Relaxed structures from a DFT study of interstitial B in SnO (P4/nmm)

They can include metastable forms and reference structures, such as a clean host or a free molecule. Learned potentials proposed many of the starting structures, and made any amorphous part.

A periodic cell (BO24Sn24, charge +3), relaxed in r2SCAN+rVV10:
49
Lattice="7.5891 -3.7946 4.7668 3.7946 7.5891 -4.7668 -3.7946 7.5891 4.7668" pbc="T T T"
Sn 4.265 8.064 -3.171
Sn 3.16 3.114 -1.468
Sn 2.894 10.345 -1.164
Sn 6.582 6.679 -1.134
Sn 2.855 6.704 -1.001
O 2.83 1.229 -0.192
O 1.157 2.895 -0.118
O 4.808 2.879 -0.076
O 2.92 4.814 -0.078
O 6.629 4.774 -0.055
O 8.485 6.641 -0.054
O 0.968 10.394 -0.09
O 0.97 6.668 -0.002
O 6.643 8.539 0.012
O 4.749 10.423 0.021
O 10.383 4.726 0.123
O 4.733 6.678 0.073
O 2.853 8.525 0.101
O 0.956 14.172 0.113
B 1.728 1.759 0.355
Sn 4.826 0.997 1.129
Sn 0.97 4.795 1.137
Sn 8.431 4.757 1.146
Sn 0.998 12.227 1.066
Sn 4.781 4.747 1.164
Sn 0.895 8.565 1.157
Sn 4.795 8.578 1.224
Sn 6.568 -0.986 3.619
Sn 6.613 2.834 3.592
Sn 2.848 2.851 3.61
Sn -0.987 6.583 3.583
Sn 6.608 6.617 3.562
Sn 2.853 6.669 3.614
Sn 2.916 10.426 3.58
Sn 6.633 10.422 3.605
O -0.939 4.67 4.657
O 6.629 4.734 4.719
O 2.823 4.779 4.743
O 0.854 6.722 4.732
O 6.677 8.518 4.723
O 6.697 0.892 4.763
O 4.74 2.826 4.759
O 4.754 6.672 4.764
O 2.894 8.543 4.808
O 4.752 10.435 4.761
Sn 4.748 0.94 5.904
Sn 0.944 4.767 5.878
Sn 4.746 4.758 5.905
Sn 4.808 8.55 5.903

A periodic cell (BO24Sn24, charge +1), relaxed in r2SCAN+rVV10:
49
Lattice="7.5891 -3.7946 4.7668 3.7946 7.5891 -4.7668 -3.7946 7.5891 4.7668" pbc="T T T"
Sn 4.35 8.142 -3.152
Sn 3.174 3.23 -1.422
Sn 6.631 6.68 -1.161
Sn 2.876 10.315 -1.178
Sn 2.758 6.568 -1.068
O 2.875 1.344 -0.263
O 1.112 2.893 -0.317
O 4.883 2.95 -0.082
O 6.717 4.776 -0.081
O 4.76 6.608 -0.005
O 8.502 6.664 0.038
O 2.789 8.448 0.049
O 1.018 10.431 -0.037
O 4.705 10.371 0.03
O 8.54 2.803 0.05
O 10.369 4.728 0.102
O 6.649 8.556 0.053
O 2.892 4.712 0.195
O 0.841 6.613 0.175
B 1.694 1.787 0.252
Sn 4.8 1.046 1.091
Sn 1.066 12.311 1.076
Sn 0.928 4.732 1.215
Sn 4.843 4.766 1.184
Sn 8.468 4.751 1.181
Sn 4.735 8.498 1.18
Sn 0.908 8.57 1.181
Sn -0.966 6.602 3.525
Sn 6.544 -0.993 3.606
Sn 2.83 2.832 3.648
Sn 6.658 2.816 3.635
Sn 2.804 6.65 3.582
Sn 6.666 6.661 3.578
Sn 2.96 10.442 3.566
Sn 6.636 10.415 3.649
O -0.889 4.705 4.587
O 6.664 4.785 4.717
O 4.731 6.638 4.658
O 2.836 8.514 4.72
O 6.659 0.849 4.76
O 4.765 2.858 4.765
O 2.778 4.765 4.764
O -2.781 6.631 4.772
O 0.823 6.743 4.76
O 6.691 8.537 4.809
Sn 4.757 0.947 5.938
Sn 0.898 4.763 5.884
Sn 4.754 4.787 5.869
Sn 4.742 8.491 5.923

A periodic cell (BO24Sn24, charge -1), relaxed in r2SCAN+rVV10:
49
Lattice="7.5891 -3.7946 4.7668 3.7946 7.5891 -4.7668 -3.7946 7.5891 4.7668" pbc="T T T"
Sn 4.403 8.112 -3.065
Sn 3.164 3.245 -1.457
Sn 2.714 6.617 -1.15
Sn 6.643 6.682 -1.207
Sn 2.829 10.359 -1.242
O 1.118 2.84 -0.32
O 2.898 1.326 -0.246
O 4.871 2.96 -0.085
O 6.714 4.792 -0.061
O 4.746 6.607 -0.043
O 2.761 8.481 0.032
O 4.709 10.357 -0.035
O 0.979 10.454 -0.001
O 8.516 2.807 0.073
O 2.874 4.736 0.148
O 10.378 4.714 0.112
O 8.52 6.659 0.069
O 0.832 6.615 0.195
B 1.713 1.759 0.277
Sn 4.822 1.027 1.097
Sn 4.714 8.484 1.129
Sn 1.052 12.334 1.138
Sn 0.943 4.703 1.201
Sn 8.49 4.727 1.218
Sn 4.823 4.774 1.167
Sn 0.922 8.577 1.217
Sn -0.961 6.586 3.537
Sn 6.525 -1.004 3.609
Sn 2.848 2.835 3.617
Sn 6.669 2.843 3.628
Sn 2.8 6.659 3.571
Sn 6.672 6.702 3.6
Sn 6.646 10.449 3.635
Sn 2.951 10.489 3.554
O -0.886 4.711 4.648
O 6.665 4.799 4.73
O -2.793 6.597 4.715
O 4.722 6.634 4.679
O 2.833 8.527 4.691
O 6.676 0.843 4.754
O 2.866 0.96 4.791
O 4.787 2.844 4.766
O 2.798 4.759 4.756
O 0.849 6.723 4.782
O 6.659 8.561 4.833
Sn 0.914 4.703 5.906
Sn 4.761 4.765 5.879
Sn 4.768 0.916 5.974
Sn 4.733 8.494 5.952

A periodic cell (BO24Sn24, atomic moments summing to 0.5 μB), relaxed in r2SCAN+rVV10:
49
Lattice="7.5891 -3.7946 4.7668 3.7946 7.5891 -4.7668 -3.7946 7.5891 4.7668" pbc="T T T"
Sn 4.379 8.127 -3.11
Sn 3.173 3.237 -1.442
Sn 6.641 6.679 -1.187
Sn 2.851 10.338 -1.205
Sn 2.742 6.587 -1.114
O 2.883 1.336 -0.257
O 1.114 2.871 -0.322
O 4.878 2.951 -0.085
O 6.717 4.781 -0.071
O 4.755 6.604 -0.029
O 2.777 8.46 0.039
O 0.998 10.439 -0.017
O 4.706 10.365 -0.001
O 8.531 2.801 0.061
O 10.376 4.723 0.107
O 8.508 6.663 0.06
O 2.887 4.722 0.171
O 0.839 6.611 0.183
B 1.702 1.778 0.263
Sn 4.814 1.038 1.096
Sn 4.725 8.488 1.149
Sn 1.057 12.322 1.103
Sn 0.937 4.717 1.206
Sn 8.481 4.738 1.197
Sn 4.834 4.768 1.173
Sn 0.917 8.568 1.196
Sn -0.966 6.599 3.535
Sn 6.532 -0.996 3.616
Sn 2.837 2.837 3.635
Sn 6.663 2.828 3.635
Sn 2.802 6.656 3.576
Sn 6.67 6.68 3.589
Sn 6.638 10.433 3.645
Sn 2.957 10.467 3.559
O -0.892 4.711 4.62
O 6.664 4.791 4.724
O -2.79 6.62 4.749
O 4.728 6.637 4.668
O 2.837 8.52 4.706
O 6.664 0.85 4.761
O 2.858 0.964 4.801
O 4.772 2.852 4.767
O 2.786 4.766 4.762
O 0.834 6.735 4.772
O 6.675 8.547 4.82
Sn 0.904 4.735 5.897
Sn 4.758 4.777 5.872
Sn 4.738 8.491 5.941
Sn 4.759 0.933 5.956

A periodic cell (BO24Sn24, charge +2, atomic moments summing to 0.6 μB), relaxed in r2SCAN+rVV10:
49
Lattice="7.5891 -3.7946 4.7668 3.7946 7.5891 -4.7668 -3.7946 7.5891 4.7668" pbc="T T T"
Sn 2.885 3.017 -1.398
Sn 2.847 6.744 -1.143
Sn 2.85 10.339 -1.139
Sn 6.612 6.737 -0.942
O 1.067 2.841 -0.136
O 2.865 4.84 -0.112
O 4.644 2.891 -0.048
O 8.507 2.913 0.007
O 0.905 6.646 -0.041
O 8.541 6.606 0.03
O 0.912 10.447 -0.024
O 6.565 4.794 0.078
O 4.725 6.731 0.078
O 2.793 8.547 0.109
O 4.776 10.338 0.072
O 6.661 8.489 0.458
Sn 1.204 0.953 0.772
Sn 4.55 0.969 0.805
Sn 1.024 4.738 1.103
Sn 0.876 8.545 1.14
Sn 1.012 12.343 1.13
Sn 8.522 4.743 1.217
Sn 4.656 4.762 1.173
Sn 4.666 8.53 1.359
B 2.861 0.968 2.366
Sn -0.887 6.467 3.396
Sn 6.635 -0.946 3.636
Sn 6.602 2.789 3.626
Sn 2.852 6.625 3.619
Sn 6.602 6.679 3.633
Sn 6.626 10.428 3.642
Sn 2.826 10.514 3.625
Sn 2.858 2.669 3.881
O -0.896 8.533 4.192
O -0.897 4.642 4.697
O 2.858 4.659 4.742
O 6.568 4.732 4.697
O -2.714 6.635 4.667
O 0.914 6.614 4.749
O 6.693 0.876 4.804
O 4.687 6.703 4.811
O 2.704 8.591 4.833
O 6.647 8.604 4.814
O 6.802 -2.843 4.874
O 4.748 2.74 4.855
Sn 0.918 4.713 5.925
Sn 4.747 4.747 5.907
Sn 4.721 8.588 5.952
Sn 4.843 0.874 6.083

A periodic cell (BO24Sn24, charge +1), relaxed in r2SCAN+rVV10:
49
Lattice="7.5891 -3.7946 4.7668 3.7946 7.5891 -4.7668 -3.7946 7.5891 4.7668" pbc="T T T"
Sn 2.448 7.018 -1.689
Sn 6.582 6.653 -1.266
Sn 2.804 10.569 -1.193
Sn 2.936 2.791 -1.119
B 3.662 5.896 -0.285
O 2.829 8.637 -0.17
O 6.585 4.723 -0.121
O 0.944 6.594 -0.135
O 6.468 8.535 -0.09
O 8.536 2.93 -0.042
O 1.087 2.979 0.006
O 0.883 10.457 -0.045
O 2.774 12.401 0.036
O 4.817 2.717 0.086
O 3.205 4.728 0.258
O 4.752 6.487 0.29
Sn 8.519 4.902 1.025
Sn 4.775 0.835 1.136
Sn 0.926 1.009 1.115
Sn 0.942 8.535 1.059
Sn 4.669 8.649 1.11
Sn 0.87 12.372 1.118
Sn 0.928 4.792 1.193
Sn 5.085 4.455 1.429
Sn 6.696 -0.848 3.55
Sn 6.58 2.733 3.646
Sn 2.813 2.882 3.604
Sn -1.014 6.641 3.574
Sn 2.934 6.631 3.608
Sn 6.596 6.655 3.564
Sn 2.861 10.396 3.588
Sn 6.61 10.504 3.555
O 4.677 -0.829 4.491
O 0.964 6.633 4.633
O 6.652 -2.683 4.696
O 0.919 2.98 4.739
O 6.631 4.664 4.695
O -2.931 6.708 4.743
O -0.97 8.498 4.737
O 6.612 8.597 4.658
O 4.686 2.78 4.775
O 2.901 4.765 4.789
O 4.814 6.64 4.846
O 2.935 8.502 4.789
O 6.625 0.909 4.889
Sn 4.622 0.897 5.879
Sn 4.782 4.733 5.926
Sn 0.955 4.821 5.887
Sn 4.808 8.589 5.904

A periodic cell (BO50Sn50, charge +1), relaxed in r2SCAN+rVV10:
101
Lattice="0 -11.3837 4.7668 -7.5891 3.7946 9.5336 -11.3837 3.7946 -4.7668" pbc="T T T"
Sn -8.963 -0.557 -1.642
Sn -12.426 -0.968 -1.154
Sn -12.346 2.901 -1.191
Sn -8.554 2.937 -1.178
B -7.733 -1.742 -0.275
O -10.501 -0.985 -0.11
O -12.345 0.97 -0.062
O -8.559 0.992 -0.124
O -10.326 -4.656 -0.015
O -12.381 -2.903 0.038
O -2.816 -0.866 -0.021
O -4.861 0.894 0.012
O -14.225 2.881 0.009
O -10.448 2.878 -0.023
O -4.617 -2.882 0.09
O -8.228 -2.882 0.287
O -6.603 -1.195 0.266
Sn -10.412 -6.61 1.122
Sn -2.703 -2.83 1.131
Sn -10.456 0.971 1.086
Sn -6.584 -6.728 1.18
Sn -10.505 -2.823 1.157
Sn -14.204 0.993 1.175
Sn -6.709 1.019 1.155
Sn -2.851 0.97 1.162
Sn -14.23 4.764 1.169
Sn -6.285 -3.145 1.49
Sn -4.782 -8.568 3.609
Sn -0.945 -8.521 3.609
Sn -12.328 -4.732 3.627
Sn -8.528 -4.708 3.638
Sn -8.518 -0.96 3.63
Sn -12.338 -0.933 3.628
Sn -4.731 -0.942 3.643
Sn -16.176 2.887 3.596
Sn -12.328 2.864 3.607
Sn -8.527 2.866 3.625
Sn -4.676 -4.783 3.689
O -18.042 6.75 4.623
O -2.903 -8.585 4.726
O -8.527 0.946 4.749
O -16.144 0.993 4.739
O -14.26 2.874 4.717
O -0.924 -10.345 4.787
O -6.674 -8.497 4.777
O -4.737 -6.664 4.793
O -12.327 -6.602 4.788
O -8.547 -6.597 4.769
O -14.231 -4.742 4.756
O -10.434 -4.713 4.774
O -6.605 -4.742 4.77
O -12.346 -2.829 4.769
O -8.521 -2.842 4.815
O -4.699 -2.849 4.79
O -6.618 -0.955 4.796
O -14.235 -0.913 4.784
O -10.435 -0.941 4.762
O -12.334 0.976 4.775
O -4.754 0.958 4.785
O -10.417 2.853 4.761
O -6.635 2.858 4.776
O -12.338 4.72 4.79
O -16.193 4.795 4.754
O -2.824 -4.763 4.872
Sn -18.141 4.861 5.833
Sn -10.444 -6.615 5.929
Sn -6.645 -6.616 5.937
Sn -14.231 -2.843 5.909
Sn -10.437 -2.838 5.937
Sn -6.61 -2.849 5.948
Sn -14.237 0.98 5.903
Sn -10.42 0.957 5.91
Sn -6.644 0.957 5.926
Sn -14.273 4.719 5.899
Sn -2.873 -6.708 5.958
Sn -16.113 -4.733 8.338
Sn -8.54 -0.99 8.331
Sn -8.546 2.954 8.279
Sn -4.745 -8.544 8.381
Sn -12.311 -4.779 8.384
Sn -8.51 -4.757 8.395
Sn -4.732 -4.724 8.372
Sn -16.012 -0.991 8.43
Sn -12.248 -0.994 8.419
Sn -12.272 2.812 8.422
O -8.6 0.997 9.295
O -4.72 -6.643 9.505
O -14.215 -4.783 9.54
O -10.416 -4.783 9.525
O -6.596 -4.742 9.541
O -12.285 -2.902 9.54
O -16.061 -2.847 9.532
O -6.709 -0.909 9.518
O -8.511 -6.635 9.564
O -8.506 -2.893 9.562
O -14.097 -1.006 9.636
O -10.368 -1.002 9.579
Sn -10.433 -6.646 10.688
Sn -6.604 -6.631 10.681
Sn -10.4 -2.897 10.711
Sn -6.621 -2.816 10.669

A periodic cell (BO24Sn24, charge +1), relaxed in HSE06:
49
Lattice="7.5891 -3.7946 4.7668 3.7946 7.5891 -4.7668 -3.7946 7.5891 4.7668" pbc="T T T"
Sn 2.433 7.034 -1.667
Sn 6.587 6.657 -1.253
Sn 2.795 10.57 -1.174
Sn 2.941 2.782 -1.108
B 3.669 5.895 -0.275
O 2.824 8.642 -0.17
O 6.584 4.713 -0.134
O 0.941 6.596 -0.13
O 6.46 8.537 -0.084
O 8.538 2.935 -0.03
O 1.091 2.976 -0.001
O 0.879 10.463 -0.038
O 2.768 12.403 0.033
O 4.825 2.705 0.085
O 3.22 4.722 0.252
O 4.758 6.479 0.294
Sn 8.508 4.905 1.02
Sn 0.934 8.544 1.044
Sn 4.784 0.829 1.125
Sn 0.924 1.005 1.094
Sn 4.661 8.65 1.099
Sn 0.869 12.377 1.112
Sn 0.923 4.786 1.17
Sn 5.095 4.45 1.401
Sn 6.685 -0.847 3.561
Sn 2.81 2.88 3.619
Sn -1.009 6.643 3.588
Sn 2.942 6.633 3.619
Sn 6.6 6.653 3.576
Sn 2.872 10.388 3.601
Sn 6.608 10.502 3.582
Sn 6.586 2.741 3.655
O 4.671 -0.817 4.491
O 0.97 6.631 4.631
O 6.641 -2.673 4.705
O 0.914 2.983 4.739
O 6.628 4.663 4.698
O -2.929 6.706 4.74
O -0.968 8.496 4.738
O 6.612 8.595 4.661
O 4.688 2.776 4.769
O 2.901 4.765 4.787
O 4.82 6.638 4.847
O 2.939 8.496 4.792
O 6.627 0.912 4.879
Sn 4.63 0.904 5.863
Sn 4.779 4.734 5.909
Sn 0.954 4.821 5.872
Sn 4.806 8.586 5.89

A periodic cell (BO24Sn24, net moment 1 μB), relaxed in HSE06:
49
Lattice="7.5891 -3.7946 4.7668 3.7946 7.5891 -4.7668 -3.7946 7.5891 4.7668" pbc="T T T"
Sn 4.37 8.119 -3.12
Sn 3.172 3.234 -1.416
Sn 6.649 6.678 -1.165
Sn 2.855 10.349 -1.193
Sn 2.742 6.596 -1.11
O 2.887 1.343 -0.264
O 1.119 2.872 -0.324
O 4.882 2.957 -0.089
O 6.721 4.781 -0.07
O 4.754 6.611 -0.038
O 2.776 8.463 0.024
O 4.711 10.366 -0.002
O 0.995 10.45 -0.021
O 8.52 2.798 0.061
O 10.367 4.717 0.112
O 8.517 6.662 0.07
O 2.889 4.726 0.162
O 0.834 6.615 0.188
B 1.707 1.782 0.253
Sn 4.816 1.033 1.078
Sn 4.723 8.491 1.134
Sn 1.048 12.326 1.095
Sn 0.938 4.725 1.189
Sn 8.479 4.732 1.194
Sn 4.834 4.779 1.154
Sn 0.924 8.576 1.174
Sn 6.531 -1 3.633
Sn 2.838 2.829 3.64
Sn -0.962 6.583 3.557
Sn 2.804 6.648 3.592
Sn 6.665 6.682 3.604
Sn 2.955 10.466 3.567
Sn 6.664 2.832 3.651
Sn 6.635 10.434 3.662
O -0.89 4.712 4.64
O 6.663 4.794 4.728
O -2.792 6.61 4.745
O 4.723 6.631 4.674
O 2.831 8.513 4.703
O 6.667 0.848 4.76
O 2.86 0.965 4.804
O 4.776 2.851 4.761
O 2.786 4.756 4.757
O 0.837 6.733 4.776
O 6.666 8.547 4.823
Sn 4.76 0.934 5.942
Sn 0.914 4.731 5.889
Sn 4.754 4.769 5.859
Sn 4.736 8.495 5.926

A periodic cell (BO24Sn24, charge +3), relaxed in HSE06:
49
Lattice="7.5891 -3.7946 4.7668 3.7946 7.5891 -4.7668 -3.7946 7.5891 4.7668" pbc="T T T"
Sn 4.204 8.018 -3.212
Sn 3.149 3.077 -1.438
Sn 6.601 6.697 -1.131
Sn 2.896 10.373 -1.141
Sn 2.911 6.736 -0.967
O 2.828 1.214 -0.11
O 1.184 2.89 -0.063
O 4.809 2.864 -0.078
O 2.94 4.836 -0.144
O 6.626 4.787 -0.069
O 1.018 6.674 -0.073
O 0.969 10.392 -0.089
O 6.643 8.551 0.022
O 4.749 10.438 0.033
O 10.355 4.718 0.115
O 4.748 6.695 0.084
O 2.87 8.537 0.1
O 0.927 14.162 0.115
B 1.725 1.756 0.411
Sn 4.845 0.98 1.123
Sn 4.789 4.739 1.133
Sn 0.976 4.827 1.1
Sn 8.414 4.754 1.131
Sn 0.899 8.56 1.126
Sn 0.978 12.22 1.056
Sn 4.81 8.599 1.225
Sn 6.559 -0.969 3.639
Sn 6.603 2.843 3.583
Sn 2.842 2.856 3.627
Sn -0.979 6.584 3.617
Sn 6.603 6.607 3.575
Sn 2.866 6.658 3.617
Sn 2.908 10.419 3.58
Sn 6.603 10.397 3.607
O 4.694 -0.932 4.717
O 4.738 2.825 4.744
O -0.948 4.68 4.676
O 6.631 4.717 4.72
O 2.821 4.777 4.746
O 0.861 6.716 4.734
O 6.66 8.51 4.71
O 4.733 10.427 4.749
O 6.709 0.908 4.759
O 4.756 6.656 4.768
O 2.89 8.525 4.794
Sn 4.745 0.96 5.895
Sn 4.745 4.749 5.893
Sn 0.951 4.772 5.877
Sn 4.794 8.538 5.883

A periodic cell (BO24Sn24, charge -1), relaxed in HSE06:
49
Lattice="7.5891 -3.7946 4.7668 3.7946 7.5891 -4.7668 -3.7946 7.5891 4.7668" pbc="T T T"
Sn 4.399 8.115 -3.065
Sn 3.165 3.242 -1.435
Sn 2.726 6.631 -1.15
Sn 6.651 6.682 -1.194
Sn 2.838 10.369 -1.23
O 2.902 1.331 -0.257
O 1.125 2.838 -0.327
O 4.875 2.965 -0.091
O 6.718 4.793 -0.06
O 4.746 6.614 -0.049
O 2.763 8.485 0.025
O 4.718 10.36 -0.03
O 0.97 10.465 -0.01
O 8.499 2.802 0.076
O 2.878 4.736 0.136
O 10.368 4.707 0.115
O 8.529 6.659 0.083
O 0.826 6.617 0.199
B 1.718 1.759 0.261
Sn 4.819 1.02 1.078
Sn 4.824 4.784 1.146
Sn 4.718 8.488 1.118
Sn 1.046 12.34 1.123
Sn 0.945 4.711 1.18
Sn 8.492 4.722 1.215
Sn 0.928 8.584 1.184
Sn 6.523 -1.007 3.633
Sn 2.843 2.828 3.622
Sn 6.668 2.845 3.649
Sn -0.958 6.564 3.555
Sn 2.8 6.652 3.59
Sn 6.665 6.71 3.616
Sn 2.949 10.491 3.562
Sn 6.642 10.449 3.662
O -0.879 4.715 4.676
O 6.66 4.803 4.727
O -2.79 6.582 4.702
O 4.715 6.631 4.688
O 2.822 8.519 4.688
O 6.68 0.841 4.758
O 2.866 0.962 4.788
O 4.789 2.843 4.758
O 2.799 4.749 4.752
O 0.852 6.719 4.784
O 6.644 8.562 4.844
Sn 0.926 4.698 5.907
Sn 4.757 4.755 5.86
Sn 4.726 8.5 5.942
Sn 4.765 0.915 5.96

A periodic cell (BO24Sn24, charge +2, net moment 1 μB), relaxed in HSE06:
49
Lattice="7.5891 -3.7946 4.7668 3.7946 7.5891 -4.7668 -3.7946 7.5891 4.7668" pbc="T T T"
Sn 2.872 3.033 -1.396
Sn 2.838 6.757 -1.142
Sn 2.841 10.325 -1.123
Sn 6.628 6.725 -1.005
O 1.081 2.855 -0.141
O 4.617 2.912 -0.077
O 2.853 4.868 -0.133
O 8.525 2.919 0.014
O 8.549 6.588 0.02
O 0.893 6.659 -0.032
O 4.74 6.735 0.034
O 0.902 10.431 -0.026
O 2.905 12.196 -0.047
O 6.558 4.763 0.119
O 2.786 8.54 0.117
O 4.792 10.304 0.064
O 6.677 8.459 0.454
Sn 1.226 0.976 0.759
Sn 4.53 1 0.773
Sn 1.024 4.75 1.085
Sn 4.65 4.782 1.137
Sn 0.872 8.549 1.139
Sn 1.012 12.322 1.136
Sn 8.498 4.748 1.214
Sn 4.678 8.495 1.331
B 2.875 1.074 2.341
Sn -0.89 6.452 3.442
Sn 6.646 -0.955 3.65
Sn 6.608 2.798 3.637
Sn 2.832 6.643 3.631
Sn 6.596 6.676 3.65
Sn 6.646 10.428 3.681
Sn 2.829 10.537 3.654
Sn 2.869 2.63 3.948
O -0.901 8.534 4.167
O 2.86 4.622 4.673
O 6.543 4.736 4.705
O -2.681 6.636 4.714
O 6.702 0.875 4.796
O 0.902 6.621 4.783
O 4.656 6.716 4.812
O 6.652 8.598 4.822
O 6.842 -2.837 4.893
O 4.744 2.728 4.86
O 2.676 8.621 4.856
Sn 0.923 4.686 5.913
Sn 4.732 4.747 5.892
Sn 4.72 8.591 5.949
Sn 4.849 0.844 6.066

A periodic cell (BO24Sn24, charge +3), relaxed in DD-RSH-CAM:
49
Lattice="7.5891 -3.7946 4.7668 3.7946 7.5891 -4.7668 -3.7946 7.5891 4.7668" pbc="T T T"
Sn 4.184 8.005 -3.235
Sn 3.158 3.078 -1.407
Sn 6.607 6.706 -1.116
Sn 2.893 10.379 -1.115
Sn 2.916 6.737 -0.945
O 2.834 1.227 -0.074
O 4.828 2.867 -0.078
O 2.957 4.838 -0.145
O 6.635 4.795 -0.076
O 1.026 6.675 -0.074
O 0.965 10.395 -0.087
O 1.2 2.894 -0.035
O 4.752 10.44 0.031
O 10.34 4.711 0.11
O 4.754 6.705 0.078
O 2.874 8.54 0.094
O 0.909 14.152 0.114
B 1.733 1.765 0.429
Sn 0.969 12.217 1.041
Sn 4.85 0.979 1.103
Sn 4.8 4.747 1.105
Sn 0.98 4.832 1.079
Sn 8.413 4.756 1.114
Sn 0.906 8.564 1.099
Sn 4.807 8.601 1.204
Sn 6.605 2.849 3.591
Sn 2.843 2.859 3.64
Sn -0.981 6.577 3.636
Sn 2.861 6.649 3.622
Sn 6.6 6.606 3.587
Sn 2.912 10.414 3.587
Sn 6.588 10.384 3.621
Sn 6.553 -0.964 3.659
O 4.697 -0.918 4.72
O 4.739 2.829 4.737
O -0.953 4.684 4.684
O 6.632 4.716 4.72
O 2.816 4.772 4.744
O 0.859 6.711 4.736
O 6.647 8.499 4.71
O 6.715 0.917 4.758
O 2.849 0.97 4.793
O 4.749 6.641 4.758
O 2.887 8.513 4.781
O 4.723 10.415 4.753
Sn 4.745 0.97 5.879
Sn 4.744 4.747 5.878
Sn 0.951 4.767 5.862
Sn 4.784 8.521 5.865

A periodic cell (BO24Sn24, charge +1), relaxed in DD-RSH-CAM:
49
Lattice="7.5891 -3.7946 4.7668 3.7946 7.5891 -4.7668 -3.7946 7.5891 4.7668" pbc="T T T"
Sn 2.424 7.039 -1.636
Sn 6.599 6.66 -1.239
Sn 2.797 10.574 -1.161
Sn 2.942 2.776 -1.087
B 3.674 5.895 -0.282
O 2.819 8.653 -0.17
O 6.597 4.707 -0.125
O 0.928 6.6 -0.125
O 6.462 8.542 -0.088
O 8.537 2.922 -0.031
O 1.091 2.977 -0.004
O 0.88 10.469 -0.038
O 2.768 12.404 0.03
O 4.831 2.702 0.088
O 3.239 4.722 0.23
O 4.765 6.471 0.269
Sn 8.523 4.881 1.014
Sn 0.928 8.55 1.024
Sn 4.789 0.834 1.111
Sn 0.919 1.01 1.079
Sn 4.668 8.649 1.078
Sn 0.871 12.383 1.091
Sn 0.913 4.781 1.157
Sn 5.092 4.452 1.381
Sn 6.676 -0.853 3.575
Sn 2.809 2.881 3.632
Sn -1.008 6.646 3.61
Sn 2.933 6.629 3.635
Sn 6.599 6.662 3.598
Sn 2.874 10.391 3.62
Sn 6.604 10.493 3.599
Sn 6.586 2.744 3.668
O 4.673 -0.824 4.51
O 0.968 6.632 4.643
O 6.639 -2.677 4.702
O 0.914 2.986 4.739
O 6.625 4.668 4.694
O -2.933 6.712 4.738
O -0.97 8.496 4.743
O 6.608 8.598 4.673
O 4.691 2.777 4.762
O 2.898 4.764 4.788
O 4.813 6.639 4.84
O 2.941 8.493 4.79
O 6.626 0.908 4.872
Sn 4.631 0.91 5.845
Sn 4.777 4.739 5.887
Sn 0.954 4.818 5.859
Sn 4.802 8.58 5.883

A periodic cell (BO24Sn24, net moment 1 μB), relaxed in DD-RSH-CAM:
49
Lattice="7.5891 -3.7946 4.7668 3.7946 7.5891 -4.7668 -3.7946 7.5891 4.7668" pbc="T T T"
Sn 4.37 8.117 -3.143
Sn 3.169 3.227 -1.407
Sn 6.651 6.679 -1.158
Sn 2.851 10.346 -1.177
Sn 2.761 6.612 -1.104
O 1.126 2.876 -0.302
O 2.886 1.362 -0.248
O 4.885 2.963 -0.098
O 6.723 4.792 -0.064
O 4.764 6.612 -0.035
O 2.773 8.465 0.03
O 0.991 10.448 -0.018
O 4.711 10.363 -0.006
O 8.514 2.8 0.068
O 2.897 4.734 0.14
O 10.36 4.712 0.112
O 8.519 6.667 0.065
O 0.839 6.617 0.175
B 1.709 1.787 0.258
Sn 4.823 1.031 1.056
Sn 4.828 4.778 1.135
Sn 4.728 8.492 1.113
Sn 1.043 12.32 1.082
Sn 0.944 4.739 1.174
Sn 8.48 4.739 1.178
Sn 0.918 8.571 1.158
Sn 6.535 -0.994 3.648
Sn -0.964 6.565 3.572
Sn 2.805 6.649 3.607
Sn 6.659 6.68 3.627
Sn 2.956 10.476 3.588
Sn 2.838 2.829 3.658
Sn 6.66 2.83 3.668
Sn 6.631 10.426 3.687
O -0.886 4.705 4.646
O 6.66 4.793 4.727
O -2.798 6.592 4.743
O 4.717 6.626 4.674
O 2.828 8.514 4.695
O 6.67 0.847 4.768
O 2.864 0.964 4.801
O 4.775 2.849 4.761
O 2.783 4.754 4.756
O 0.835 6.729 4.774
O 6.656 8.54 4.829
Sn 4.754 4.768 5.842
Sn 4.761 0.932 5.928
Sn 0.915 4.724 5.877
Sn 4.731 8.494 5.909

A periodic cell (BO24Sn24, charge -1), relaxed in DD-RSH-CAM:
49
Lattice="7.5891 -3.7946 4.7668 3.7946 7.5891 -4.7668 -3.7946 7.5891 4.7668" pbc="T T T"
Sn 4.407 8.122 -3.082
Sn 3.162 3.232 -1.427
Sn 6.652 6.682 -1.182
Sn 2.834 10.366 -1.218
Sn 2.745 6.648 -1.146
O 1.132 2.841 -0.308
O 2.902 1.348 -0.244
O 4.878 2.971 -0.104
O 6.717 4.804 -0.053
O 4.753 6.615 -0.046
O 2.755 8.489 0.029
O 4.719 10.359 -0.034
O 0.963 10.465 -0.003
O 8.493 2.803 0.09
O 2.884 4.743 0.11
O 10.362 4.699 0.119
O 8.533 6.666 0.08
O 0.828 6.622 0.187
B 1.721 1.763 0.262
Sn 4.824 1.02 1.054
Sn 4.816 4.782 1.125
Sn 4.719 8.49 1.094
Sn 1.043 12.339 1.111
Sn 0.952 4.728 1.164
Sn 8.491 4.73 1.197
Sn 0.919 8.582 1.171
Sn 6.527 -1.004 3.649
Sn 2.845 2.827 3.642
Sn -0.96 6.54 3.57
Sn 2.8 6.651 3.606
Sn 6.661 6.707 3.642
Sn 2.955 10.499 3.589
Sn 6.663 2.843 3.663
Sn 6.64 10.442 3.686
O -0.876 4.706 4.686
O 6.657 4.8 4.724
O -2.796 6.558 4.692
O 4.707 6.626 4.687
O 2.818 8.518 4.682
O 6.686 0.839 4.763
O 2.87 0.96 4.789
O 4.792 2.843 4.759
O 2.798 4.748 4.753
O 0.854 6.717 4.783
O 6.634 8.555 4.85
Sn 4.758 4.755 5.842
Sn 4.768 0.915 5.946
Sn 0.925 4.691 5.894
Sn 4.724 8.497 5.925
